Trigonal Cr5Fe3O14 from first principles

The starting structure is that of Tl3V5O14 (P31m), with Tl replaced by Fe, and V replaced by Cr.

VASP relaxed the atoms and the lattice in PBE+U, with PBE PAW potentials (O, Cr_pv, Fe_pv), a 520 eV cutoff, Gaussian smearing of 0.05 eV, U = 3.7 eV on Cr d, U = 5.3 eV on Fe d and 3×3×4 k-points along the computed cell's own vectors. r2SCAN was run once at that geometry, with no U, from the same starting spins. Its potential for Cr has the 3p shell in the core. The spins are collinear and spin–orbit coupling is left out, so no moment has an orbital part. An atom's moment is the part within a sphere round it, so the atoms' moments needn't add up to the cell's. In a test, such moments on V to Ni lay typically 0.2 to 0.4 μB from measured ordered moments. In a test, a search of spin orders like the one below ended with antiparallel spins for three in four known antiferromagnets, and with parallel ones for seven in eight ferromagnets.

Computing times, on virtual CPUs of a shared server
Method | k-points | Work | Runs | Total CPU time
PBE+U (VASP) | 3×3×4 | 1 cell of 22 atoms, relaxed | 6 | 4.3 h
r2SCAN (VASP) | 3×3×4 | 1 cell of 22 atoms, fixed geometry | 1 | 69 min
A total includes any relaxation, mostly from another method's geometry, and further runs for band edges, spin states, other properties or references, whose cells and meshes can differ.

A machine-learned potential finds that the relaxed structure, once disturbed, distorts and gains about 112 meV per atom or more. The atoms moved far, or the cell changed much in shape, as it relaxed. So its bonds may not be those of the starting structure. The PBE+U formation energy is against the pure elements, each relaxed by the same method but with no U on Cr or Fe. It includes the fitted corrections of Wang et al. (2021) that the Materials Project uses: −0.687 eV for each O, −1.999 eV for each Cr and −2.256 eV for each Fe. In a test on known compounds, such values lay typically 0.05 eV per atom from measured enthalpies, and over 0.18 in one case of ten. It doesn't show whether the crystal is stable against other compounds.

The crystal is trigonal (P31m). Its 22-atom cell in JSON:
{"lattice_angstrom": [[8.5715, 0.0, 0.0], [-4.2857, 7.4231, 0.0], [0.0, 0.0, 5.3685]], "species": ["O", "O", "O", "O", "O", "O", "O", "O", "O", "O", "O", "O", "O", "O", "Cr", "Cr", "Cr", "Cr", "Cr", "Fe", "Fe", "Fe"], "fractional": [[0.3333, 0.6667, 0.9367], [0.6667, 0.3333, 0.9367], [0.7898, 0.7898, 0.0562], [0.0, 0.2102, 0.0562], [0.2102, 0.0, 0.0562], [0.189, 0.189, 0.4695], [0.0, 0.8109, 0.4695], [0.8109, 0.0, 0.4695], [0.5267, 0.6932, 0.4366], [0.1665, 0.4733, 0.4366], [0.3068, 0.8335, 0.4366], [0.8335, 0.3068, 0.4366], [0.4733, 0.1665, 0.4366], [0.6932, 0.5267, 0.4366], [0.6667, 0.3333, 0.2388], [0.3333, 0.6667, 0.2388], [0.226, 0.0, 0.3534], [0.774, 0.774, 0.3534], [0.0, 0.226, 0.3534], [0.42, 0.42, 0.5304], [0.0, 0.58, 0.5304], [0.58, 0.0, 0.5304]]}

Spin moments in μB, in the same order of atoms:
PBE+U: −0.17 −0.17 −0.24 −0.24 −0.24 −0.03 −0.03 −0.03 0.02 0.02 0.02 0.02 0.02 0.02 2.13 2.13 1.68 1.68 1.68 3.77 3.77 3.77
r2SCAN: −0.14 −0.14 −0.18 −0.18 −0.18 0.03 0.03 0.03 0.08 0.08 0.08 0.08 0.08 0.08 1.99 1.99 1.54 1.54 1.54 3.67 3.67 3.67

Property | Method and value
Net spin moment of the 22-atom cell | PBE+U gives 20.00 μB, r2SCAN gives 20.00 μB
Formation energy | PBE+U gives −1.557 eV/atom
Volume | PBE+U gives 15.53 Å³ per atom

In PBE+U the state given has parallel spins, and a gap at the computed k-points. Its spins started with sizes of 4 μB on Cr and 5 μB on Fe. The crystal was first relaxed from a start with parallel spins, and two other patterns of signs were then tried at that geometry. The first state is the one given. The nearest other had antiparallel spins that don't cancel, with a net moment of 4.00 μB for this cell, and lay 4 meV per atom of Cr or Fe above it. So small a difference leaves the true order open. The relaxation kept the symmetry of the atoms and their starting spins. Any distortions of under 0.02 Å were then averaged out.